Relaxed structures from a DFT study of interstitial Mn in MoS2 (P63/mmc)

They can include metastable forms and reference structures, such as a clean host or a free molecule. Learned potentials proposed many of the starting structures, and made any amorphous part.

A periodic cell (MnMo38S76, charge +1, atomic moments summing to 3.9 μB), relaxed in r2SCAN+rVV10:
115
Lattice="-11.1062 -8.2442 0 1.5866 -13.7404 0 -3.1732 -5.4962 12.4361" pbc="T T T"
S -7.916 -21.063 1.595
S -9.517 -18.313 1.567
S -6.337 -18.309 1.569
S -7.93 -15.573 1.57
S -4.756 -15.564 1.569
S -1.589 -15.571 1.573
S -9.516 -12.834 1.574
S -6.35 -12.822 1.571
S -3.185 -12.816 1.572
S -0.021 -12.811 1.583
S -11.1 -10.096 1.603
S -7.924 -10.079 1.572
S -4.762 -10.071 1.57
S -1.596 -10.068 1.57
S -6.335 -7.324 1.574
S -3.172 -7.325 1.568
S 0 -7.331 1.57
S -4.754 -4.575 1.57
S -1.588 -4.586 1.572
Mo -9.527 -20.129 3.143
Mo -6.323 -20.132 3.132
Mo -7.928 -17.404 3.127
Mo -4.752 -17.395 3.126
Mo -9.516 -14.661 3.127
Mo -6.344 -14.652 3.126
Mo -0.016 -14.653 3.146
Mo -3.169 -14.648 3.13
Mo -11.105 -11.933 3.137
Mo -7.933 -11.905 3.132
Mo -4.766 -11.9 3.128
Mo -1.615 -11.888 3.142
Mo -6.344 -9.156 3.131
Mo -3.175 -9.152 3.128
Mo 0.002 -9.163 3.128
Mo -4.753 -6.405 3.127
Mo -1.584 -6.411 3.127
Mo -3.167 -3.659 3.131
Mo -9.49 -9.173 3.155
S -7.926 -21.058 4.684
S -9.517 -18.309 4.691
S -6.338 -18.311 4.687
S -3.171 -18.317 4.685
S -11.105 -15.575 4.684
S -7.929 -15.573 4.683
S -4.759 -15.567 4.683
S -1.595 -15.572 4.694
S -9.515 -12.833 4.691
S -6.348 -12.825 4.686
S -3.186 -12.819 4.693
S -0.012 -12.813 4.689
S -11.107 -10.083 4.689
S -7.917 -10.081 4.701
S -4.758 -10.072 4.686
S -1.593 -10.064 4.692
S -6.338 -7.323 4.688
S -3.172 -7.325 4.686
S -1.589 -4.586 4.693
S -11.105 -22.894 7.743
S -9.521 -20.155 7.75
S -6.355 -20.157 7.747
S -11.1 -17.417 7.744
S -7.935 -17.408 7.749
S -4.775 -17.398 7.735
S -1.586 -17.398 7.748
S -12.681 -14.667 7.748
S -9.507 -14.661 7.743
S -3.177 -14.647 7.745
S -11.099 -11.908 7.743
S -6.354 -9.17 7.748
S -3.176 -9.17 7.746
S -6.345 -14.655 7.751
S -7.934 -11.913 7.753
S -4.764 -11.907 7.753
S -1.588 -11.905 7.752
S -9.522 -9.164 7.751
S -4.766 -6.422 7.753
Mo -9.526 -23.821 9.306
Mo -11.109 -21.069 9.309
Mo -7.94 -21.075 9.308
Mo -12.694 -18.317 9.309
Mo -9.518 -18.328 9.308
Mo -6.349 -18.324 9.305
Mo -3.203 -18.307 9.282
Mo -11.078 -15.593 9.294
Mo -7.927 -15.579 9.308
Mo -4.76 -15.575 9.304
Mo -1.588 -15.548 9.3
Mo -12.678 -12.826 9.292
Mo -9.524 -12.832 9.306
Mo -6.349 -12.828 9.31
Mo -3.176 -12.82 9.309
Mo -7.94 -10.085 9.31
Mo -4.765 -10.077 9.309
Mo -3.166 -7.351 9.294
Mo -6.37 -7.349 9.302
S -1.593 -17.384 10.835
S -4.782 -6.418 10.841
S -11.105 -22.894 10.864
S -7.939 -22.905 10.866
S -9.521 -20.155 10.867
S -6.358 -20.156 10.861
S -12.692 -20.149 10.866
S -11.096 -17.412 10.866
S -7.931 -17.409 10.866
S -4.769 -17.401 10.865
S -12.669 -14.669 10.854
S -9.508 -14.664 10.864
S -6.343 -14.659 10.865
S -3.177 -14.646 10.862
S -11.104 -11.909 10.863
S -7.937 -11.916 10.867
S -4.763 -11.908 10.867
S -6.357 -9.172 10.867
S -3.176 -9.168 10.87
Mn -3.179 -5.505 12.43

A periodic cell (MnMo38S76, charge -1, atomic moments summing to 3.8 μB), relaxed in r2SCAN+rVV10:
115
Lattice="-11.1062 -8.2442 0 1.5866 -13.7404 0 -3.1732 -5.4962 12.4361" pbc="T T T"
S -7.925 -21.059 1.576
S -9.52 -18.308 1.556
S -6.34 -18.313 1.563
S -7.932 -15.57 1.564
S -4.756 -15.561 1.566
S -1.595 -15.572 1.559
S -9.521 -12.826 1.566
S -6.351 -12.818 1.566
S -3.181 -12.813 1.566
S -0.01 -12.818 1.582
S -11.109 -10.085 1.589
S -7.924 -10.077 1.556
S -4.763 -10.067 1.566
S -1.595 -10.073 1.565
S -6.338 -7.32 1.563
S -3.172 -7.323 1.562
S -0.002 -7.331 1.568
S -4.755 -4.573 1.567
S -1.585 -4.581 1.567
Mo -9.518 -20.117 3.141
Mo -6.323 -20.135 3.137
Mo -7.935 -17.402 3.122
Mo -4.756 -17.394 3.121
Mo -9.517 -14.653 3.123
Mo -6.345 -14.649 3.122
Mo -3.167 -14.644 3.126
Mo -11.104 -11.927 3.144
Mo -7.936 -11.897 3.126
Mo -4.763 -11.897 3.124
Mo -1.61 -11.889 3.146
Mo -9.488 -9.167 3.142
Mo -6.351 -9.152 3.125
Mo 0.001 -9.165 3.125
Mo -3.173 -9.148 3.124
Mo -4.754 -6.404 3.123
Mo -1.586 -6.407 3.125
Mo -3.169 -3.652 3.127
Mo -0.033 -14.668 3.151
S -7.928 -21.059 4.685
S -9.518 -18.301 4.695
S -6.341 -18.309 4.685
S -3.174 -18.315 4.679
S -11.107 -15.571 4.681
S -7.93 -15.571 4.68
S -4.76 -15.566 4.678
S -1.605 -15.575 4.701
S -9.515 -12.829 4.69
S -6.348 -12.821 4.681
S -3.186 -12.817 4.692
S -0.004 -12.815 4.69
S -11.104 -10.074 4.688
S -7.919 -10.078 4.697
S -4.761 -10.068 4.681
S -1.594 -10.064 4.692
S -6.337 -7.322 4.688
S -3.174 -7.321 4.684
S -1.591 -4.582 4.692
S -11.103 -22.897 7.747
S -6.357 -20.157 7.749
S -11.1 -17.416 7.747
S -4.775 -17.401 7.741
S -1.59 -17.406 7.75
S -12.69 -14.666 7.747
S -9.507 -14.663 7.746
S -3.179 -14.651 7.749
S -11.089 -11.905 7.737
S -3.176 -9.18 7.744
S -9.52 -20.159 7.754
S -7.933 -17.412 7.758
S -6.345 -14.659 7.758
S -7.933 -11.915 7.759
S -4.763 -11.909 7.76
S -1.587 -11.909 7.759
S -9.52 -9.164 7.758
S -6.353 -9.172 7.753
S -4.766 -6.421 7.753
Mo -9.525 -23.827 9.311
Mo -11.108 -21.073 9.314
Mo -7.94 -21.076 9.315
Mo -12.694 -18.316 9.313
Mo -9.52 -18.332 9.315
Mo -6.342 -18.328 9.314
Mo -3.206 -18.312 9.297
Mo -11.084 -15.591 9.293
Mo -7.93 -15.582 9.314
Mo -4.758 -15.582 9.313
Mo -1.59 -15.553 9.294
Mo -12.662 -12.812 9.286
Mo -9.527 -12.836 9.311
Mo -6.349 -12.831 9.317
Mo -3.176 -12.827 9.316
Mo -7.937 -10.086 9.317
Mo -4.759 -10.078 9.316
Mo -3.176 -7.365 9.297
Mo -6.371 -7.346 9.3
S -1.583 -17.396 10.849
S -11.108 -22.899 10.872
S -7.938 -22.907 10.872
S -9.521 -20.158 10.877
S -6.355 -20.16 10.874
S -12.691 -20.15 10.871
S -11.098 -17.407 10.874
S -7.931 -17.413 10.872
S -4.77 -17.402 10.882
S -12.684 -14.66 10.856
S -9.513 -14.666 10.872
S -6.343 -14.662 10.872
S -3.172 -14.654 10.873
S -11.099 -11.908 10.878
S -7.938 -11.919 10.873
S -4.762 -11.91 10.875
S -6.354 -9.167 10.875
S -3.173 -9.172 10.883
S -4.773 -6.423 10.86
Mn -3.184 -5.504 12.434

A periodic cell (MnMo38S76, charge -2, atomic moments summing to 1.1 μB), relaxed in r2SCAN+rVV10:
115
Lattice="-11.1062 -8.2442 0 1.5866 -13.7404 0 -3.1732 -5.4962 12.4361" pbc="T T T"
Mn -7.929 -6.403 0.555
S -8.038 -21.124 1.531
S -6.353 -18.202 1.529
S -6.23 -7.394 1.524
S -9.532 -18.313 1.611
S -7.941 -15.568 1.618
S -4.753 -15.568 1.616
S -1.586 -15.57 1.61
S -9.523 -12.826 1.607
S -6.345 -12.828 1.607
S -3.176 -12.828 1.606
S -0.014 -12.82 1.615
S -11.116 -10.085 1.611
S -7.933 -10.09 1.604
S -4.756 -10.088 1.612
S -1.592 -10.078 1.612
S -3.161 -7.327 1.615
S 0 -7.329 1.611
S -4.749 -4.575 1.606
S -1.589 -4.583 1.609
Mo -9.542 -20.133 3.181
Mo -6.351 -20.147 3.159
Mo -7.963 -17.394 3.185
Mo -4.731 -17.397 3.181
Mo -9.522 -14.652 3.169
Mo -6.346 -14.655 3.166
Mo -3.173 -14.652 3.169
Mo -0.003 -14.654 3.165
Mo -11.112 -11.911 3.166
Mo -7.934 -11.914 3.162
Mo -4.758 -11.912 3.168
Mo -1.597 -11.911 3.17
Mo -9.516 -9.186 3.171
Mo -6.35 -9.188 3.172
Mo -3.176 -9.162 3.166
Mo -0.006 -9.158 3.168
Mo -4.738 -6.394 3.179
Mo -1.581 -6.413 3.17
Mo -3.172 -3.662 3.166
S -7.927 -21.067 4.703
S -9.534 -18.315 4.734
S -6.345 -18.326 4.709
S -3.162 -18.317 4.731
S -11.106 -15.572 4.726
S -7.936 -15.564 4.73
S -4.759 -15.567 4.729
S -1.586 -15.572 4.723
S -9.521 -12.822 4.721
S -6.348 -12.824 4.721
S -3.177 -12.826 4.728
S -0.008 -12.824 4.728
S -11.109 -10.078 4.722
S -7.934 -10.088 4.722
S -4.762 -10.081 4.726
S -1.592 -10.079 4.723
S -6.357 -7.325 4.701
S -3.17 -7.33 4.729
S -1.588 -4.58 4.724
S -11.125 -22.877 7.762
S -9.519 -20.148 7.791
S -6.343 -20.15 7.795
S -11.111 -17.418 7.794
S -7.932 -17.413 7.794
S -4.769 -17.406 7.795
S -1.614 -17.397 7.765
S -12.704 -14.685 7.759
S -9.511 -14.689 7.754
S -6.34 -14.66 7.79
S -3.181 -14.651 7.793
S -11.105 -11.909 7.755
S -7.905 -11.905 7.759
S -4.752 -11.907 7.795
S -1.593 -11.905 7.795
S -6.343 -9.158 7.793
S -3.178 -9.168 7.796
S -9.504 -9.14 7.762
S -4.768 -6.416 7.789
Mo -9.527 -23.776 9.292
Mo -11.109 -21.067 9.343
Mo -7.93 -21.068 9.342
Mo -9.522 -18.325 9.35
Mo -3.179 -18.324 9.34
Mo -11.106 -15.571 9.328
Mo -7.935 -15.573 9.338
Mo -4.763 -15.573 9.35
Mo -1.585 -15.567 9.331
Mo -12.723 -12.851 9.289
Mo -9.484 -12.855 9.287
Mo -6.342 -12.825 9.34
Mo -7.941 -10.081 9.329
Mo -3.175 -7.33 9.34
Mo -12.699 -18.327 9.354
Mo -6.35 -18.326 9.354
Mo -3.172 -12.827 9.354
Mo -4.764 -10.077 9.352
Mo -6.347 -7.329 9.351
S -11.102 -11.911 10.805
S -11.097 -22.905 10.882
S -7.946 -22.909 10.88
S -12.692 -20.155 10.911
S -9.52 -20.156 10.905
S -6.349 -20.157 10.909
S -11.108 -17.396 10.9
S -7.937 -17.401 10.905
S -4.759 -17.407 10.906
S -1.576 -17.413 10.875
S -6.35 -14.655 10.902
S -3.167 -14.663 10.903
S -12.693 -14.647 10.879
S -9.52 -14.647 10.879
S -7.944 -11.918 10.876
S -4.763 -11.912 10.907
S -6.361 -9.167 10.902
S -3.177 -9.155 10.908
S -4.758 -6.411 10.902

A periodic cell (MnMo38S76, atomic moments summing to 2.8 μB), relaxed in r2SCAN+rVV10:
115
Lattice="-11.1062 -8.2442 0 1.5866 -13.7404 0 -3.1732 -5.4962 12.4361" pbc="T T T"
Mn -7.922 -6.392 0.463
S -8.008 -21.111 1.587
S -9.526 -18.315 1.609
S -6.348 -18.209 1.575
S -7.939 -15.564 1.601
S -4.753 -15.564 1.602
S -1.584 -15.569 1.596
S -9.521 -12.824 1.595
S -6.347 -12.829 1.598
S -3.175 -12.825 1.595
S -0.012 -12.82 1.601
S -11.113 -10.086 1.6
S -7.933 -10.082 1.607
S -4.757 -10.088 1.601
S -1.592 -10.074 1.598
S -6.264 -7.378 1.583
S -3.164 -7.328 1.601
S 0 -7.327 1.595
S -4.752 -4.575 1.606
S -1.587 -4.582 1.594
Mo -6.356 -20.162 3.203
Mo -9.542 -20.144 3.17
Mo -7.949 -17.384 3.172
Mo -4.739 -17.388 3.172
Mo -9.521 -14.652 3.155
Mo -6.346 -14.657 3.157
Mo -3.172 -14.651 3.155
Mo -0.001 -14.653 3.155
Mo -11.11 -11.911 3.153
Mo -7.934 -11.912 3.154
Mo -4.758 -11.912 3.156
Mo -1.593 -11.907 3.155
Mo -9.526 -9.178 3.167
Mo -6.34 -9.18 3.169
Mo -3.175 -9.16 3.156
Mo -0.004 -9.157 3.154
Mo -4.736 -6.402 3.172
Mo -1.583 -6.413 3.154
Mo -3.168 -3.661 3.153
S -7.949 -21.075 4.719
S -9.533 -18.315 4.722
S -6.346 -18.317 4.715
S -3.161 -18.314 4.721
S -11.107 -15.572 4.71
S -7.938 -15.562 4.721
S -4.755 -15.563 4.721
S -1.586 -15.571 4.709
S -9.522 -12.824 4.709
S -6.347 -12.826 4.711
S -3.174 -12.825 4.713
S -0.013 -12.823 4.718
S -11.115 -10.084 4.715
S -7.935 -10.088 4.72
S -4.755 -10.086 4.719
S -1.59 -10.076 4.711
S -6.339 -7.331 4.716
S -3.164 -7.33 4.718
S -1.587 -4.582 4.709
S -11.124 -22.878 7.717
S -9.519 -20.146 7.749
S -11.107 -17.411 7.749
S -1.614 -17.397 7.715
S -12.701 -14.684 7.715
S -9.51 -14.683 7.715
S -6.34 -14.659 7.749
S -3.177 -14.65 7.75
S -11.106 -11.908 7.703
S -7.904 -11.902 7.715
S -9.5 -9.14 7.718
S -4.764 -6.414 7.749
S -6.342 -20.147 7.751
S -7.93 -17.41 7.751
S -4.766 -17.402 7.751
S -4.751 -11.907 7.753
S -1.59 -11.9 7.753
S -6.339 -9.158 7.75
S -3.176 -9.167 7.752
Mo -9.52 -23.783 9.242
Mo -12.724 -12.843 9.237
Mo -9.489 -12.843 9.238
Mo -11.109 -21.066 9.3
Mo -7.93 -21.066 9.299
Mo -12.695 -18.318 9.311
Mo -9.519 -18.319 9.308
Mo -6.346 -18.321 9.311
Mo -3.177 -18.319 9.298
Mo -11.106 -15.567 9.286
Mo -7.932 -15.576 9.298
Mo -4.758 -15.574 9.307
Mo -1.582 -15.575 9.287
Mo -6.342 -12.824 9.299
Mo -3.17 -12.824 9.311
Mo -7.937 -10.08 9.287
Mo -4.76 -10.079 9.311
Mo -6.348 -7.329 9.308
Mo -3.174 -7.334 9.299
S -11.109 -11.913 10.738
S -11.093 -22.907 10.838
S -7.945 -22.906 10.836
S -1.574 -17.412 10.835
S -12.694 -14.642 10.835
S -9.518 -14.64 10.836
S -7.945 -11.916 10.835
S -12.688 -20.151 10.866
S -9.519 -20.152 10.861
S -6.348 -20.154 10.865
S -11.105 -17.39 10.859
S -7.933 -17.4 10.865
S -4.756 -17.404 10.865
S -6.346 -14.655 10.859
S -3.161 -14.662 10.859
S -4.761 -11.912 10.866
S -6.358 -9.166 10.86
S -3.175 -9.156 10.867
S -4.758 -6.41 10.859

A periodic cell (MnMo38S76, charge +2, atomic moments summing to 4.7 μB), relaxed in r2SCAN+rVV10:
115
Lattice="-11.1062 -8.2442 0 1.5866 -13.7404 0 -3.1732 -5.4962 12.4361" pbc="T T T"
S -7.925 -21.063 1.579
S -9.522 -18.333 1.575
S -6.349 -18.319 1.576
S -7.947 -15.578 1.576
S -4.782 -15.572 1.579
S -1.617 -15.565 1.602
S -9.524 -12.832 1.585
S -6.36 -12.826 1.576
S -3.191 -12.82 1.578
S -0.005 -12.828 1.584
S -11.086 -10.068 1.605
S -7.925 -10.077 1.579
S -4.766 -10.082 1.574
S -1.593 -10.09 1.576
S -0.003 -7.351 1.579
S -6.345 -7.33 1.577
S -3.182 -7.348 1.579
S -4.769 -4.586 1.583
S -1.593 -4.613 1.603
Mo -9.52 -20.16 3.136
Mo -6.344 -20.15 3.133
Mo -7.939 -17.409 3.131
Mo -4.766 -17.403 3.136
Mo -9.53 -14.665 3.136
Mo -6.362 -14.658 3.132
Mo -3.204 -14.647 3.139
Mo -7.94 -11.909 3.137
Mo -4.771 -11.909 3.133
Mo -1.595 -11.917 3.136
Mo -6.346 -9.162 3.133
Mo -3.179 -9.172 3.132
Mo -0.003 -9.175 3.132
Mo -9.5 -9.15 3.141
Mo -4.761 -6.417 3.136
Mo -1.592 -6.446 3.14
Mo -0.005 -14.649 3.153
Mo -11.101 -11.92 3.154
Mo -3.19 -3.674 3.153
S -7.927 -21.066 4.695
S -9.521 -18.33 4.69
S -6.352 -18.321 4.69
S -3.185 -18.327 4.698
S -11.112 -15.594 4.694
S -7.944 -15.58 4.69
S -4.779 -15.571 4.694
S -1.606 -15.57 4.695
S -9.522 -12.835 4.699
S -6.357 -12.828 4.69
S -3.189 -12.824 4.694
S -0.005 -12.825 4.698
S -11.1 -10.075 4.696
S -7.929 -10.076 4.696
S -4.766 -10.082 4.691
S -1.592 -10.088 4.69
S -6.348 -7.331 4.691
S -3.18 -7.346 4.695
S -1.593 -4.601 4.695
S -11.1 -22.896 7.743
S -9.509 -20.15 7.744
S -6.344 -20.143 7.736
S -11.088 -17.407 7.739
S -7.922 -17.397 7.744
S -4.754 -17.384 7.74
S -1.581 -17.387 7.739
S -12.682 -14.65 7.737
S -9.515 -14.657 7.744
S -6.345 -14.648 7.744
S -3.168 -14.646 7.745
S -11.105 -11.906 7.744
S -7.94 -11.911 7.739
S -4.756 -11.909 7.736
S -1.571 -11.909 7.739
S -9.524 -9.161 7.739
S -6.353 -9.162 7.739
S -3.155 -9.163 7.739
S -4.753 -6.393 7.739
Mo -9.521 -23.815 9.302
Mo -11.095 -21.069 9.302
Mo -7.926 -21.069 9.297
Mo -12.662 -18.331 9.295
Mo -9.504 -18.319 9.301
Mo -6.336 -18.313 9.298
Mo -3.168 -18.287 9.295
Mo -11.1 -15.575 9.298
Mo -7.928 -15.568 9.302
Mo -4.757 -15.558 9.302
Mo -1.581 -15.561 9.302
Mo -12.692 -12.82 9.298
Mo -9.522 -12.828 9.301
Mo -6.347 -12.818 9.298
Mo -3.165 -12.817 9.299
Mo -7.953 -10.087 9.294
Mo -4.755 -10.085 9.281
Mo -6.352 -7.318 9.281
Mo -3.157 -7.319 9.282
S -6.366 -9.169 10.83
S -3.143 -9.17 10.831
S -4.754 -6.38 10.831
S -11.1 -22.896 10.86
S -7.941 -22.9 10.855
S -12.675 -20.158 10.856
S -9.506 -20.152 10.858
S -6.342 -20.145 10.85
S -11.084 -17.406 10.856
S -7.919 -17.399 10.858
S -4.757 -17.382 10.855
S -1.578 -17.385 10.855
S -12.684 -14.651 10.851
S -9.518 -14.658 10.858
S -6.345 -14.645 10.858
S -3.167 -14.643 10.858
S -11.108 -11.908 10.858
S -7.941 -11.915 10.855
S -4.756 -11.906 10.851
Mn -4.756 -8.244 12.434

A periodic cell (MnMo18S36, charge +2, atomic moments summing to 4.7 μB), relaxed in r2SCAN+rVV10:
55
Lattice="9.5196 0 0 4.7598 8.2442 0 0 0 12.4361" pbc="T T T"
Mn 9.515 0.015 0.061
S 4.755 0.948 1.656
S 1.598 0.955 1.674
S 7.909 0.957 1.672
S 3.169 3.694 1.656
S 6.341 3.695 1.651
S 9.515 3.7 1.658
S 4.756 6.418 1.675
S 7.932 6.44 1.659
S 11.099 6.441 1.659
Mo 3.176 1.865 3.21
Mo 6.323 1.866 3.211
Mo 9.509 1.869 3.222
Mo 4.75 4.586 3.213
Mo 7.92 4.603 3.211
Mo 11.099 4.604 3.212
Mo 6.346 7.346 3.224
Mo 12.674 7.348 3.223
Mo 9.51 7.355 3.211
S 1.588 0.949 4.764
S 4.755 0.95 4.768
S 7.92 0.95 4.766
S 3.171 3.69 4.77
S 6.339 3.691 4.77
S 9.514 3.697 4.768
S 4.754 6.432 4.767
S 7.932 6.439 4.769
S 11.098 6.44 4.769
S 3.171 1.843 7.787
S 6.338 1.844 7.787
S 9.515 1.85 7.789
S 4.756 4.586 7.788
S 7.931 4.592 7.785
S 11.098 4.592 7.786
S 6.349 7.334 7.79
S 9.514 7.333 7.787
S 12.682 7.334 7.792
Mo 1.595 0.936 9.333
Mo 4.76 0.928 9.345
Mo 7.924 0.937 9.333
Mo 3.171 3.679 9.344
Mo 6.349 3.68 9.345
Mo 9.519 3.696 9.343
Mo 4.761 6.414 9.334
Mo 7.946 6.417 9.345
Mo 11.093 6.418 9.345
S 3.171 1.842 10.897
S 6.338 1.842 10.898
S 9.514 1.865 10.882
S 4.755 4.583 10.898
S 7.928 4.588 10.905
S 11.1 4.588 10.9
S 6.36 7.326 10.884
S 9.514 7.335 10.899
S 12.671 7.328 10.882

A periodic cell (MnMo18S36, charge +2, net moment 5 μB), relaxed in HSE06:
55
Lattice="9.5196 0 0 4.7598 8.2442 0 0 0 12.4361" pbc="T T T"
Mn 9.51 5.485 0.059
S 1.567 0.897 1.677
S 4.739 0.902 1.685
S 7.913 0.897 1.681
S 3.156 3.643 1.685
S 6.322 3.643 1.685
S 9.5 3.625 1.701
S 4.739 6.394 1.682
S 7.896 6.405 1.702
S 11.102 6.403 1.707
Mo 3.147 1.808 3.217
Mo 6.324 1.808 3.217
Mo 9.496 1.792 3.214
Mo 4.735 4.559 3.217
Mo 7.899 4.551 3.228
Mo 11.091 4.55 3.23
Mo 6.308 7.314 3.215
Mo 9.494 7.318 3.23
Mo 12.684 7.314 3.215
S 1.562 0.894 4.754
S 4.739 0.901 4.755
S 7.917 0.895 4.753
S 3.156 3.641 4.755
S 6.323 3.642 4.754
S 9.498 3.634 4.751
S 4.74 6.397 4.754
S 7.904 6.397 4.751
S 11.094 6.398 4.751
S 3.169 1.826 7.802
S 6.334 1.826 7.802
S 9.512 1.819 7.802
S 4.751 4.567 7.802
S 7.917 4.567 7.806
S 11.107 4.568 7.805
S 6.335 7.323 7.801
S 9.513 7.33 7.805
S 12.688 7.322 7.802
Mo 1.585 0.913 9.339
Mo 4.756 0.928 9.342
Mo 7.927 0.912 9.339
Mo 9.516 3.647 9.326
Mo 3.184 3.65 9.341
Mo 6.327 3.651 9.341
Mo 4.756 6.405 9.339
Mo 7.919 6.414 9.326
Mo 11.112 6.413 9.328
S 3.165 1.823 10.879
S 6.338 1.823 10.875
S 9.512 1.818 10.871
S 4.752 4.571 10.874
S 7.909 4.562 10.851
S 11.115 4.559 10.854
S 6.335 7.322 10.871
S 9.51 7.34 10.855
S 12.689 7.321 10.871

A periodic cell (MnMo18S36, charge +1, net moment 4 μB), relaxed in HSE06:
55
Lattice="9.5196 0 0 4.7598 8.2442 0 0 0 12.4361" pbc="T T T"
S 1.6 0.926 1.627
S 4.764 0.925 1.611
S 7.92 0.924 1.613
S 3.179 3.668 1.609
S 6.348 3.666 1.607
S 9.52 3.676 1.607
S 4.764 6.396 1.635
S 7.94 6.417 1.606
S 11.102 6.415 1.61
Mo 3.181 1.84 3.139
Mo 4.76 4.564 3.145
Mo 7.931 4.587 3.141
Mo 11.108 4.577 3.14
Mo 9.514 7.329 3.142
Mo 6.322 1.845 3.156
Mo 9.51 1.85 3.152
Mo 6.363 7.317 3.159
Mo 12.677 7.323 3.155
S 1.588 0.926 4.676
S 4.753 0.923 4.681
S 7.926 0.924 4.682
S 3.177 3.664 4.679
S 6.347 3.673 4.683
S 9.519 3.673 4.675
S 4.759 6.409 4.679
S 7.943 6.413 4.685
S 11.099 6.413 4.678
S 6.336 1.832 7.745
S 7.932 4.57 7.746
S 6.353 7.32 7.749
S 9.526 7.323 7.748
S 3.18 1.832 7.752
S 9.519 1.835 7.752
S 4.76 4.572 7.755
S 11.102 4.579 7.75
S 12.692 7.319 7.755
Mo 1.603 0.923 9.276
Mo 4.765 0.917 9.288
Mo 7.915 0.929 9.272
Mo 3.171 3.668 9.29
Mo 6.347 3.657 9.29
Mo 9.519 3.68 9.284
Mo 4.769 6.393 9.279
Mo 7.958 6.397 9.271
Mo 11.097 6.404 9.29
S 3.177 1.83 10.82
S 6.338 1.827 10.824
S 9.516 1.849 10.796
S 4.759 4.568 10.823
S 7.931 4.579 10.822
S 11.099 4.577 10.82
S 6.361 7.321 10.818
S 9.514 7.319 10.817
S 12.676 7.317 10.802
Mn 4.756 8.236 12.426

A periodic cell (MnMo18S36, net moment 3 μB), relaxed in HSE06:
55
Lattice="9.5196 0 0 4.7598 8.2442 0 0 0 12.4361" pbc="T T T"
Mn 3.124 1.867 0.459
S 1.468 0.848 1.626
S 3.18 3.813 1.608
S 4.851 0.87 1.653
S 7.937 0.913 1.656
S 6.349 3.668 1.661
S 9.497 3.674 1.65
S 4.764 6.41 1.664
S 7.933 6.408 1.656
S 11.107 6.411 1.66
Mo 3.221 1.807 3.183
Mo 6.372 1.834 3.199
Mo 9.472 1.858 3.201
Mo 4.777 4.589 3.203
Mo 7.924 4.582 3.187
Mo 11.064 4.584 3.194
Mo 6.348 7.295 3.206
Mo 9.521 7.302 3.202
Mo 12.69 7.323 3.191
S 1.602 0.935 4.699
S 4.781 0.903 4.721
S 7.936 0.911 4.739
S 3.164 3.644 4.705
S 6.354 3.664 4.73
S 9.502 3.676 4.729
S 4.76 6.412 4.737
S 7.939 6.404 4.731
S 11.105 6.402 4.729
S 3.176 1.83 7.705
S 6.368 1.838 7.715
S 9.501 1.837 7.716
S 4.779 4.591 7.71
S 7.936 4.582 7.736
S 11.088 4.594 7.712
S 6.341 7.31 7.712
S 9.524 7.308 7.714
S 12.693 7.327 7.737
Mo 1.562 0.9 9.221
Mo 4.797 0.898 9.226
Mo 3.178 3.704 9.215
Mo 7.937 0.921 9.267
Mo 6.35 3.666 9.263
Mo 9.527 3.663 9.262
Mo 4.767 6.411 9.264
Mo 7.935 6.421 9.263
Mo 11.105 6.412 9.263
S 3.186 1.827 10.67
S 6.342 1.826 10.793
S 9.527 1.822 10.794
S 4.748 4.572 10.79
S 7.934 4.581 10.799
S 11.118 4.577 10.79
S 6.344 7.339 10.793
S 9.523 7.331 10.794
S 12.692 7.325 10.801

A periodic cell (MnMo18S36, charge -1, net moment 4 μB), relaxed in HSE06:
55
Lattice="9.5196 0 0 4.7598 8.2442 0 0 0 12.4361" pbc="T T T"
S 1.604 0.93 1.648
S 4.76 0.92 1.631
S 7.913 0.935 1.644
S 3.187 3.672 1.634
S 6.337 3.674 1.635
S 9.518 3.668 1.628
S 7.96 6.397 1.599
S 11.085 6.393 1.613
S 4.761 6.439 1.668
Mo 3.192 1.843 3.171
Mo 6.322 1.844 3.174
Mo 9.511 1.853 3.173
Mo 4.759 4.576 3.178
Mo 7.936 4.585 3.159
Mo 11.099 4.57 3.161
Mo 6.445 7.308 3.179
Mo 9.511 7.312 3.159
Mo 12.599 7.322 3.18
S 1.59 0.929 4.697
S 4.758 0.913 4.696
S 7.925 0.936 4.7
S 3.18 3.672 4.703
S 6.343 3.673 4.699
S 9.516 3.668 4.698
S 4.763 6.447 4.678
S 7.967 6.393 4.726
S 11.075 6.39 4.716
S 3.203 1.854 7.714
S 6.311 1.852 7.703
S 4.763 4.576 7.732
S 7.936 4.57 7.73
S 11.099 4.572 7.726
S 6.355 7.308 7.729
S 9.521 7.332 7.734
S 12.69 7.316 7.733
S 9.516 1.797 7.752
Mo 1.68 0.92 9.25
Mo 4.767 0.932 9.271
Mo 7.833 0.938 9.251
Mo 3.18 3.674 9.269
Mo 6.342 3.659 9.27
Mo 9.52 3.668 9.251
Mo 4.771 6.391 9.257
Mo 7.957 6.4 9.256
Mo 11.087 6.402 9.259
S 6.318 1.847 10.831
S 9.519 1.805 10.762
S 3.193 1.851 10.817
S 4.761 4.576 10.802
S 7.942 4.57 10.795
S 11.092 4.572 10.795
S 6.367 7.309 10.787
S 9.519 7.325 10.799
S 12.675 7.314 10.781
Mn 14.276 8.242 12.432
